Relaxed structures: NbCo4Al5

Films of NbCo4Al5 with (110) faces were cut to different thicknesses. Each has the bulk's composition, and bare surfaces. Indices refer to the conventional cell of the ordered crystal (P4/mmm). The in-plane lattice was held at the bulk's, and all atoms relaxed.

The (110) surface of NbCo4Al5 (P4/mmm), 4.0 Å film, relaxed in r2SCAN:
20
Lattice="15.365 0 0 0 4.0027 0 0 0 14.9987" pbc="T T F"
Al 2.089 0 6.506
Al 4.877 0 6.473
Al 7.683 0 6.465
Al 10.488 0 6.473
Al 13.276 0 6.506
Co 3.461 2.001 6.516
Co 6.282 2.001 6.544
Co 9.083 2.001 6.544
Co 11.904 2.001 6.516
Nb 0 2.001 6.593
Nb 0 0 8.405
Co 3.461 0 8.483
Co 6.282 0 8.455
Co 9.083 0 8.455
Co 11.904 0 8.483
Al 2.089 2.001 8.493
Al 4.877 2.001 8.525
Al 7.683 2.001 8.534
Al 10.488 2.001 8.525
Al 13.276 2.001 8.493

The (110) surface of NbCo4Al5 (P4/mmm), 4.0 Å film, relaxed in PBEsol:
20
Lattice="15.3294 0 0 0 3.9972 0 0 0 14.9987" pbc="T T F"
Al 4.874 0 6.421
Al 7.665 0 6.4
Al 10.456 0 6.421
Al 2.082 0 6.494
Al 13.248 0 6.494
Co 3.466 1.999 6.541
Co 11.864 1.999 6.541
Nb 0 1.999 6.602
Co 6.273 1.999 6.582
Co 9.057 1.999 6.582
Nb 0 0 8.397
Co 6.273 0 8.417
Co 9.057 0 8.417
Co 3.466 0 8.457
Co 11.864 0 8.457
Al 2.082 1.999 8.505
Al 13.248 1.999 8.505
Al 4.874 1.999 8.578
Al 7.665 1.999 8.598
Al 10.456 1.999 8.578

The (110) surface of NbCo4Al5 (P4/mmm), 6.0 Å film, relaxed in r2SCAN:
30
Lattice="15.365 0 0 0 4.0027 0 0 0 16.9974" pbc="T T F"
Al 4.88 0 6.428
Al 7.683 0 6.422
Al 10.485 0 6.428
Al 2.067 0 6.454
Al 13.298 0 6.454
Nb 0 2.001 6.564
Co 3.462 2.001 6.572
Co 6.279 2.001 6.58
Co 9.086 2.001 6.58
Co 11.903 2.001 6.572
Nb 0 0 8.499
Co 3.464 0 8.499
Co 6.28 0 8.499
Co 9.085 0 8.499
Co 11.901 0 8.499
Al 2.062 2.001 8.499
Al 4.872 2.001 8.499
Al 7.683 2.001 8.499
Al 10.493 2.001 8.499
Al 13.303 2.001 8.499
Nb 0 2.001 10.433
Co 3.462 2.001 10.425
Co 6.279 2.001 10.417
Co 9.086 2.001 10.417
Co 11.903 2.001 10.425
Al 2.067 0 10.544
Al 13.298 0 10.544
Al 4.88 0 10.57
Al 7.683 0 10.576
Al 10.485 0 10.57

The (110) surface of NbCo4Al5 (P4/mmm), 6.0 Å film, relaxed in PBEsol:
30
Lattice="15.3294 0 0 0 3.9972 0 0 0 16.9974" pbc="T T F"
Al 4.865 0 6.41
Al 7.665 0 6.411
Al 10.464 0 6.41
Al 2.055 0 6.451
Al 13.274 0 6.451
Nb 0 1.999 6.589
Co 3.449 1.999 6.577
Co 6.259 1.999 6.58
Co 9.07 1.999 6.58
Co 11.88 1.999 6.577
Nb 0 0 8.499
Co 3.451 0 8.499
Co 6.262 0 8.499
Co 9.068 0 8.499
Co 11.879 0 8.499
Al 2.056 1.999 8.499
Al 4.859 1.999 8.499
Al 7.665 1.999 8.499
Al 10.47 1.999 8.499
Al 13.273 1.999 8.499
Nb 0 1.999 10.408
Co 3.449 1.999 10.421
Co 6.259 1.999 10.417
Co 9.07 1.999 10.417
Co 11.88 1.999 10.421
Al 2.055 0 10.547
Al 13.274 0 10.547
Al 4.865 0 10.588
Al 7.665 0 10.586
Al 10.464 0 10.588

The (110) surface of NbCo4Al5 (P4/mmm), 8.0 Å film, relaxed in r2SCAN:
40
Lattice="15.365 0 0 0 4.0027 0 0 0 18.9961" pbc="T T F"
Al 2.092 0 6.431
Al 4.89 0 6.407
Al 7.683 0 6.404
Al 10.475 0 6.407
Al 13.273 0 6.431
Nb 0 2.001 6.561
Co 3.468 2.001 6.564
Co 6.284 2.001 6.591
Co 9.081 2.001 6.591
Co 11.897 2.001 6.564
Nb 0 0 8.458
Co 3.447 0 8.513
Co 6.275 0 8.513
Co 9.09 0 8.513
Co 11.918 0 8.513
Al 2.068 2.001 8.475
Al 4.868 2.001 8.497
Al 7.683 2.001 8.504
Al 10.497 2.001 8.497
Al 13.298 2.001 8.475
Al 2.068 0 10.521
Al 4.868 0 10.499
Al 7.683 0 10.492
Al 10.497 0 10.499
Al 13.298 0 10.521
Nb 0 2.001 10.538
Co 3.447 2.001 10.483
Co 6.275 2.001 10.483
Co 9.09 2.001 10.483
Co 11.918 2.001 10.483
Nb 0 0 12.435
Co 3.468 0 12.432
Co 6.284 0 12.405
Co 9.081 0 12.405
Co 11.897 0 12.432
Al 2.092 2.001 12.565
Al 4.89 2.001 12.59
Al 7.683 2.001 12.592
Al 10.475 2.001 12.59
Al 13.273 2.001 12.565

The (110) surface of NbCo4Al5 (P4/mmm), 8.0 Å film, relaxed in PBEsol:
40
Lattice="15.3294 0 0 0 3.9972 0 0 0 18.9961" pbc="T T F"
Al 2.075 0 6.432
Al 4.873 0 6.39
Al 7.665 0 6.388
Al 10.457 0 6.39
Al 13.255 0 6.432
Nb 0 1.999 6.583
Co 3.451 1.999 6.573
Co 6.266 1.999 6.593
Co 9.063 1.999 6.593
Co 11.879 1.999 6.573
Nb 0 0 8.46
Co 3.431 0 8.51
Co 6.258 0 8.505
Co 9.071 0 8.505
Co 11.899 0 8.51
Al 2.053 1.999 8.483
Al 4.854 1.999 8.505
Al 7.665 1.999 8.511
Al 10.476 1.999 8.505
Al 13.276 1.999 8.483
Al 2.053 0 10.513
Al 4.854 0 10.491
Al 7.665 0 10.485
Al 10.476 0 10.491
Al 13.276 0 10.513
Nb 0 1.999 10.537
Co 3.431 1.999 10.486
Co 6.258 1.999 10.491
Co 9.071 1.999 10.491
Co 11.899 1.999 10.486
Nb 0 0 12.413
Co 3.451 0 12.424
Co 6.266 0 12.403
Co 9.063 0 12.403
Co 11.879 0 12.424
Al 2.075 1.999 12.564
Al 4.873 1.999 12.606
Al 7.665 1.999 12.608
Al 10.457 1.999 12.606
Al 13.255 1.999 12.564
